Relaxed structures: CrNbO4

Films of CrNbO4 with (110) faces were cut to different thicknesses. Each has the bulk's composition, and bare surfaces. Indices refer to the conventional cell of the ordered crystal (I41md). On the tetragonal axes of the simpler crystal in which Cr and Nb aren't told apart, (110) is of the type {100}. The in-plane lattice was held at the bulk's, and all atoms relaxed.

The (110) surface of CrNbO4 (I41md), 4.7 Å film, spin-polarized, relaxed in PBE (Quantum ESPRESSO):
12
Lattice="5.5788 -0.0011 0 -2.337 5.0657 0 0 0 17.2334" pbc="T T F"
O 4.845 0.408 6.46
O 1.07 2.89 6.465
Nb 0.533 1.376 7.393
Cr 2.348 3.886 7.565
O -1.453 4.576 8.22
O 2.383 2.059 8.379
O -0.406 2.059 8.854
O 1.336 4.575 9.013
Cr -0.442 3.887 9.668
Nb 3.322 1.375 9.84
O 2.055 0.408 10.774
O 3.859 2.889 10.768

The (110) surface of CrNbO4 (I41md), 7.0 Å film, spin-polarized, relaxed in PBE (Quantum ESPRESSO):
18
Lattice="5.5788 -0.0011 0 -2.337 5.0657 0 0 0 19.582" pbc="T T F"
O 5.007 0.358 6.478
O 1.172 2.817 6.464
Nb 0.646 1.34 7.454
Cr 2.496 3.784 7.528
O 2.55 1.983 8.326
O -1.388 4.533 8.273
O -0.372 2.043 8.905
O 1.326 4.495 8.868
Nb 3.497 1.105 9.791
Cr -0.361 3.794 9.791
O 1.906 0.554 10.714
O 3.632 3.05 10.677
O 4.691 0.613 11.256
O 0.74 3.171 11.309
Cr 0.77 1.319 12.054
Nb 2.567 3.68 12.128
O 2.187 2.164 13.104
O -1.891 4.777 13.118

The (110) surface of CrNbO4 (I41md), 9.4 Å film, spin-polarized, relaxed in PBE (Quantum ESPRESSO):
24
Lattice="5.5788 -0.0011 0 -2.337 5.0657 0 0 0 21.9307" pbc="T T F"
O 4.951 0.375 6.448
O 1.112 2.87 6.453
Nb 0.587 1.375 7.417
Cr 2.413 3.84 7.539
O 2.457 2.002 8.333
O -1.452 4.579 8.262
O -0.432 2.086 8.845
O 1.284 4.589 8.877
Cr -0.426 3.84 9.726
Nb 3.426 1.245 9.821
O 1.93 0.533 10.733
O 3.601 3.054 10.658
O 0.761 3.066 11.198
O 4.77 0.521 11.273
Nb 2.257 3.778 12.109
Cr 0.742 1.307 12.205
O 2.453 2.056 13.054
O -1.6 4.619 13.086
O 1.288 4.535 13.597
O -0.283 2.046 13.669
Cr 3.581 1.307 14.392
Nb -0.582 3.908 14.514
O 2.28 0.337 15.477
O 3.782 2.908 15.482
